Monoclinic In3GaTeSeS2 from first principles

In3GaTeSeS2 was built from Ga2SeS (C2/m; itself made from GaS by substitution) by replacing 50% of the Se by Te in an ordered pattern, then replacing 75% of the Ga by In in an ordered pattern.

Method
Structure relaxed by r2SCAN+D3(BJ) in our DFT code. Also run on that structure: the hybrid revPBE0+SOC (our DFT code). Relaxed separately: the hybrid HSE06+D3(BJ) (our DFT code) and rVV10 (our DFT code).

Computing times, on virtual CPUs of a shared AMD EPYC server
Method | k-points | One run
r2SCAN+D3(BJ) (our DFT code) | 6×4×6 | 1.9 min on 1 CPU
rVV10 (our DFT code) | 6×4×6 | 85 s on 1 CPU
SCAN (VASP) | 6×4×6 | not given
revPBE0+SOC (our DFT code) | 4×2×4 | 6.8 min on 4 CPUs
HSE06+D3(BJ) (our DFT code) | 4×3×4 | 80 s on 2 CPUs
One run is the wall time to compute the 8-atom cell from scratch, at fixed geometry with those k-points, plus any analysis of its bands, orbitals and charges, which differs between methods. Semilocal runs correct the energies, forces and stresses of HSE06+D3(BJ) (our DFT code) for a coarse k-mesh, and a single run's time leaves them out.

The formation energy's elemental references include the S8 molecule. HSE06+D3(BJ) (our DFT code): In tests on layered crystals, this functional made a layer's own lattice about 1% too small, and put the layers about 3% too close. revPBE0 is a global hybrid on revPBE. revPBE0 typically makes a semiconductor's gap 0.6 eV too wide. The HSE06+D3(BJ) k-mesh is coarse, which can put its gap about 0.05 eV off.

Structure
Monoclinic, Cm (No. 8), with a = 17.023 Å, b = 3.974 Å, c = 6.838 Å, β = 96.6°
S 2a (0.1470, 0, 0.370), 2a (0.8573, 0, 0.640)
In 2a (0.4215, 0, 0.489), 2a (0.0746, 0, 0.023), 2a (0.5849, 0, 0.523)
Ga 2a (0.9190, 0, 0.963)
Te 2a (0.3402, 0, 0.106)
Se 2a (0.6555, 0, 0.886)

Properties
Property | r2SCAN+D3(BJ) | HSE06+D3(BJ) | rVV10 | revPBE0+SOC
Band gap (eV) | 1.00 | 1.31 | 0.14 | 2.03
Formation energy (eV/atom) | −0.642 | −0.590 | −0.502 | n/a
Volume per atom (Å³) | 28.73 | 27.35 | 29.78 | n/a
Bulk modulus (GPa) | n/a | 32 | 27 | n/a
Harmonic-mean electron mass (m_e) | 0.166 | 0.171 | n/a | n/a
Harmonic-mean hole mass (m_e) | 0.29 | 0.27 | n/a | n/a
Shear modulus (GPa) | n/a | 18 | 13 | n/a

In r2SCAN+D3(BJ) the gap is direct; the valence edge is mainly S p, Se p and Te p.

Stability
At 0 K, r2SCAN+D3(BJ) finds no imaginary vibration at the zone centre.